Orthorhombic Tb4CoZn4Ge6 from first principles

The starting structure is that of Tb4Zn5Ge6 (Cmc21), with the Zn on one of its sites replaced by Co.

VASP relaxed the atoms and the lattice in PBE, with PBE PAW potentials (Co, Zn, Ge_d, Tb_3), a 520 eV cutoff, Gaussian smearing of 0.1 eV and 6×6×2 k-points along the computed cell's own vectors. The spins are collinear and spin–orbit coupling is left out, so no moment has an orbital part. An atom's moment is the part within a sphere round it, so the atoms' moments needn't add up to the cell's. In a test, such moments on V to Ni lay typically 0.2 to 0.4 μB from measured ordered moments. In a test, a search of spin orders like the one below ended with antiparallel spins for three in four known antiferromagnets, and with parallel ones for seven in eight ferromagnets.

Computing times, on virtual CPUs of a shared Intel Xeon server
Method | k-points | Work | Runs | Total CPU time
PBE (VASP) | 6×6×2 | 1 cell of 30 atoms, relaxed | 3 | 16 h
A total includes any relaxation, mostly from another method's geometry, and further runs for band edges, spin states, other properties or references, whose cells and meshes can differ.

The 4f electrons of Tb are frozen in the core, as in Tb³⁺, so no computed moment includes theirs. By Hund's rules the free ion has 9 μB, from spin and orbit together, and a crystal's field can lower that. The PBE formation energy is against the pure elements, each relaxed by the same method, and has no fitted corrections. In a test on known compounds, such values lay typically 0.05 eV per atom from measured enthalpies, and over 0.18 in one case of ten. It doesn't show whether the crystal is stable against other compounds.

The crystal is orthorhombic, Cmc21 (No. 36), with a = 4.255 Å, b = 18.212 Å, c = 15.650 Å. These and the sites are of the conventional cell, and the computed one has 30 atoms.

Element | Site | Position | Spin moment in PBE, without the 4f electrons of Tb (μB)
Co | 4a | 0, 0.6429, 0.1924 | 0.92
Zn | 4a | 0, 0.0737, 0.6046 | 0.00
Zn | 4a | 0, 0.2124, 0.6799 | 0.00
Zn | 4a | 0, 0.0703, 0.7668 | 0.00
Zn | 4a | 0, 0.1549, 0.3122 | 0.00
Ge | 4a | 0, 0.0694, 0.4475 | 0.00
Ge | 4a | 0, 0.7218, 0.3217 | 0.02
Ge | 4a | 0, 0.0707, 0.9260 | 0.00
Ge | 4a | 0, 0.3841, 0.1860 | 0.00
Ge | 4a | 0, 0.0745, 0.1771 | 0.00
Ge | 4a | 0, 0.7016, 0.0550 | 0.05
Tb | 4a | 0, 0.3181, 0.0101 | 0.08
Tb | 4a | 0, 0.5310, 0.3205 | 0.00
Tb | 4a | 0, 0.3258, 0.3683 | 0.02
Tb | 4a | 0, 0.5346, 0.0506 | 0.02

Net spin moment of the 30-atom cell, without the 4f electrons of Tb: PBE gives 2.52 μB
Formation energy: PBE gives −0.463 eV/atom
Volume: PBE gives 20.21 Å³ per atom

In PBE the state given has parallel spins, and no gap or one of under 0.1 eV. Its spins started with sizes of 2.5 μB on Co. The crystal was first relaxed from a start with parallel spins, and one other pattern of signs was then tried at that geometry. The first state is the one given. The other had antiparallel spins that cancel, and lay 14 meV per atom of Co above it. An order that wasn't tried may lie lower. The relaxation kept the symmetry of the atoms and their starting spins. Any distortions of under 0.02 Å were then averaged out.